Ba3Ca3Bi2SbH3 (R32)

Ba3Ca3Bi2SbH3 was derived from BaMgBiH (P3m1) by replacing Mg by Ca, then replacing 33.3% of the Bi by Sb in an ordered pattern.

Structure relaxed by HSE06 in our DFT code. Also run on that structure: r2SCAN+rVV10 (VASP). Relaxed separately: r2SCAN (our DFT code) and the machine-learned potential SevenNet-0.

Computing times, on virtual CPUs of a shared AMD EPYC server
Method | k-points | One run
HSE06 (our DFT code) | 4×4×4 | 68 s on 4 CPUs
r2SCAN (our DFT code) | 4×4×4 | 64 s on 1 CPU
r2SCAN+rVV10 (VASP) | 4×4×4 | not given
SCAN+rVV10 (VASP) | 4×4×4 | not given
B1WC (VASP) | 2×2×2 | not given
SevenNet-0 | n/a | under 1 s on 1 CPU
One run is the wall time to compute the 12-atom cell from scratch, at fixed geometry with those k-points, plus any analysis of its bands, orbitals and charges, which differs between methods. Semilocal runs correct the energies, forces and stresses of B1WC (VASP) for a coarse k-mesh, and a single run's time leaves them out.

Spin-orbit coupling is left out of the properties listed below, though the crystal holds Bi and Sb.

{"space_group": "R32 (No. 155, hexagonal axes)", "abc_angstrom": [9.07, 9.07, 14.759], "angles": [90, 90, 120], "sites": [["H", "9d", 0, 0.6647, 0], ["Ca", "9e", 0, 0.6693, 0.5], ["Ba", "9d", 0, 0.3349, 0], ["Sb", "3b", 0, 0, 0.5], ["Bi", "6c", 0, 0, 0.1661]]}

Ba has 3 H at 2.99 to 3.04 Å.

At 0 K, HSE06 finds no imaginary vibration at the zone centre, though SevenNet-0 finds it unstable, with imaginary vibration at the zone centre (down to 72i cm⁻¹).

Band gap (eV): HSE06 gives 1.23, r2SCAN gives 1.11, r2SCAN+rVV10 gives 1.07
Formation energy (eV/atom): HSE06 gives −0.886, r2SCAN gives −0.957, SevenNet-0 gives −0.808
Volume per atom (Å³): HSE06 gives 29.21, r2SCAN gives 29.24, SevenNet-0 gives 30.31
Harmonic-mean electron mass (m_e): r2SCAN gives 0.301
Harmonic-mean hole mass (m_e): r2SCAN gives 0.84

In HSE06 the gap is direct in this ordered cell. PBEsol in our DFT code disagrees on the band gap, giving 0.58 eV. Local-orbital LDA in the program SIESTA disagrees on the band gap, giving 0.60 eV.